Relaxed structures: P

A uniaxial stress strained pure P along [0001]. Positive strain is tensile. The atoms and the rest of the lattice relaxed, so that the only stress is the imposed one.

P (R-3m), relaxed in HSE06+D3 (VASP):
{"group": "R-3m", "cell": {"a": 8.402, "c": 11.172}, "sites": [["P", "6c", 0, 0, 0.178], ["P", "18h", 0.0864, 0.1728, 0.6629]]}

P (R-3m), relaxed in rVV10 (VASP):
{"group": "R-3m", "cell": {"a": 8.107, "c": 10.784}, "sites": [["P", "6c", 0, 0, 0.1718], ["P", "18h", 0.0911, 0.1823, 0.6603]]}

P (R-3m), relaxed in vdW-DF2 (VASP):
{"group": "R-3m", "cell": {"a": 8.553, "c": 11.226}, "sites": [["P", "6c", 0, 0, 0.1733], ["P", "18h", 0.087, 0.174, 0.6642]]}

P (R-3m), relaxed in LDA (CP2K):
{"group": "R-3m", "cell": {"a": 7.619, "c": 10.44}, "sites": [["P", "6c", 0, 0, 0.1739], ["P", "18h", 0.0965, 0.193, 0.6539]]}

P (R-3m), -1.2% uniaxial strain along [0001], relaxed in HSE06+D3 (VASP):
{"group": "R-3m", "cell": {"a": 8.423, "c": 11.036}, "sites": [["P", "6c", 0, 0, 0.176], ["P", "18h", 0.0862, 0.1724, 0.6629]]}

P (R-3m), -1.2% uniaxial strain along [0001], relaxed in rVV10 (VASP):
{"group": "R-3m", "cell": {"a": 8.113, "c": 10.64}, "sites": [["P", "6c", 0, 0, 0.1692], ["P", "18h", 0.091, 0.1821, 0.6607]]}

P (R-3m), -1.2% uniaxial strain along [0001], relaxed in r2SCAN+D3(BJ) (our DFT code):
{"group": "R-3m", "cell": {"a": 8.115, "c": 10.684}, "sites": [["P", "6c", 0, 0, 0.1725], ["P", "18h", 0.09, 0.18, 0.66]]}

P (R-3m), -1.2% uniaxial strain along [0001], relaxed in vdW-DF2 (VASP):
{"group": "R-3m", "cell": {"a": 8.569, "c": 11.091}, "sites": [["P", "6c", 0, 0, 0.1709], ["P", "18h", 0.0868, 0.1737, 0.6647]]}

P (R-3m), -1.2% uniaxial strain along [0001], relaxed in LDA (CP2K):
{"group": "R-3m", "cell": {"a": 7.632, "c": 10.313}, "sites": [["P", "6c", 0, 0, 0.1711], ["P", "18h", 0.0963, 0.1926, 0.6545]]}

P (R-3m), +1.2% uniaxial strain along [0001], relaxed in HSE06+D3 (VASP):
{"group": "R-3m", "cell": {"a": 8.403, "c": 11.304}, "sites": [["P", "6c", 0, 0, 0.1809], ["P", "18h", 0.0864, 0.1728, 0.6619]]}

P (R-3m), +1.2% uniaxial strain along [0001], relaxed in rVV10 (VASP):
{"group": "R-3m", "cell": {"a": 8.081, "c": 10.899}, "sites": [["P", "6c", 0, 0, 0.1743], ["P", "18h", 0.0914, 0.1828, 0.6596]]}

P (R-3m), +1.2% uniaxial strain along [0001], relaxed in r2SCAN+D3(BJ) (our DFT code):
{"group": "R-3m", "cell": {"a": 8.091, "c": 10.944}, "sites": [["P", "6c", 0, 0, 0.1778], ["P", "18h", 0.0903, 0.1806, 0.6586]]}

P (R-3m), +1.2% uniaxial strain along [0001], relaxed in vdW-DF2 (VASP):
{"group": "R-3m", "cell": {"a": 8.536, "c": 11.36}, "sites": [["P", "6c", 0, 0, 0.1758], ["P", "18h", 0.0872, 0.1744, 0.6636]]}

P (R-3m), +1.2% uniaxial strain along [0001], relaxed in LDA (CP2K):
{"group": "R-3m", "cell": {"a": 7.606, "c": 10.563}, "sites": [["P", "6c", 0, 0, 0.1768], ["P", "18h", 0.0967, 0.1934, 0.653]]}

P (R-3m), +2.4% uniaxial strain along [0001], relaxed in HSE06+D3 (VASP):
{"group": "R-3m", "cell": {"a": 8.39, "c": 11.438}, "sites": [["P", "6c", 0, 0, 0.1834], ["P", "18h", 0.0865, 0.1731, 0.6612]]}

P (R-3m), +2.4% uniaxial strain along [0001], relaxed in rVV10 (VASP):
{"group": "R-3m", "cell": {"a": 8.064, "c": 11.028}, "sites": [["P", "6c", 0, 0, 0.1771], ["P", "18h", 0.0916, 0.1832, 0.6587]]}

P (R-3m), +2.4% uniaxial strain along [0001], relaxed in r2SCAN+D3(BJ) (our DFT code):
{"group": "R-3m", "cell": {"a": 8.078, "c": 11.074}, "sites": [["P", "6c", 0, 0, 0.1806], ["P", "18h", 0.0904, 0.1809, 0.6577]]}

P (R-3m), +2.4% uniaxial strain along [0001], relaxed in vdW-DF2 (VASP):
{"group": "R-3m", "cell": {"a": 8.516, "c": 11.495}, "sites": [["P", "6c", 0, 0, 0.1785], ["P", "18h", 0.0874, 0.1748, 0.6628]]}

P (R-3m), +2.4% uniaxial strain along [0001], relaxed in LDA (CP2K):
{"group": "R-3m", "cell": {"a": 7.591, "c": 10.689}, "sites": [["P", "6c", 0, 0, 0.1798], ["P", "18h", 0.0969, 0.1938, 0.652]]}

P (R-3m), +2.4% uniaxial strain along [0001], other dimensions held, relaxed in HSE06+D3 (VASP):
{"group": "R-3m", "cell": {"a": 8.412, "c": 11.438}, "sites": [["P", "6c", 0, 0, 0.1834], ["P", "18h", 0.0863, 0.1726, 0.6612]]}

P (R-3m), +2.4% uniaxial strain along [0001], other dimensions held, relaxed in rVV10 (VASP):
{"group": "R-3m", "cell": {"a": 8.098, "c": 11.028}, "sites": [["P", "6c", 0, 0, 0.1767], ["P", "18h", 0.0912, 0.1825, 0.6591]]}

P (R-3m), +2.4% uniaxial strain along [0001], other dimensions held, relaxed in r2SCAN+D3(BJ) (our DFT code):
{"group": "R-3m", "cell": {"a": 8.103, "c": 11.074}, "sites": [["P", "6c", 0, 0, 0.1803], ["P", "18h", 0.0902, 0.1803, 0.658]]}

P (R-3m), +2.4% uniaxial strain along [0001], other dimensions held, relaxed in vdW-DF2 (VASP):
{"group": "R-3m", "cell": {"a": 8.553, "c": 11.495}, "sites": [["P", "6c", 0, 0, 0.1782], ["P", "18h", 0.087, 0.174, 0.6631]]}

P (R-3m), +2.4% uniaxial strain along [0001], other dimensions held, relaxed in LDA (CP2K):
{"group": "R-3m", "cell": {"a": 7.62, "c": 10.689}, "sites": [["P", "6c", 0, 0, 0.1794], ["P", "18h", 0.0965, 0.193, 0.6524]]}
